Trigonal Re4S5Se3 from first principles

This crystal was built from Mo4S5Se3 (P3m1; itself made from MoS2 by substitution) by replacing Mo by Re.

PBE+D3(BJ): plane-wave DFT (VASP), gave the structure

Computing times, on virtual CPUs of a shared server
Method | k-points | One run
PBE+D3(BJ) (VASP) | 11×11×1 | 3.4 min on 1 CPU
One run is the wall time to compute the 12-atom cell from scratch, at fixed geometry with those k-points, plus any analysis of its bands, orbitals and charges, which differs between methods.

A machine-learned potential finds that this structure, once disturbed, distorts and gains at least 57 meV per atom. The density of states is a broadened average over interpolated bands, and can be 20% or more from the value at the Fermi level itself. The formation energy's elemental references include the S8 molecule.

Property | PBE+D3(BJ)
Formation energy (eV/atom) | −0.272
Volume per atom (Å³) | 17.49
Density of states within 0.4 eV of E_F (states/eV per atom) | 0.74

It has no band gap in PBE+D3(BJ), and the states at the Fermi level are mainly Re d.

data_Re4S5Se3
_symmetry_space_group_name_H-M 'P3m1'
_symmetry_Int_Tables_number 156
_cell_length_a 3.138
_cell_length_b 3.138
_cell_length_c 24.615
_cell_angle_alpha 90
_cell_angle_beta 90
_cell_angle_gamma 120
loop_
_atom_site_label
_atom_site_fract_x
_atom_site_fract_y
_atom_site_fract_z
S1 0 0 0.8132
S2 0 0 0.9414
S3 0 0 0.3095
S4 0.3333 0.6667 0.0573
S5 0 0 0.4378
Se1 0.3333 0.6667 0.6975
Se2 0.3333 0.6667 0.5534
Se3 0.3333 0.6667 0.1938
Re1 0.3333 0.6667 0.8778
Re2 0 0 0.6256
Re3 0.3333 0.6667 0.3737
Re4 0 0 0.119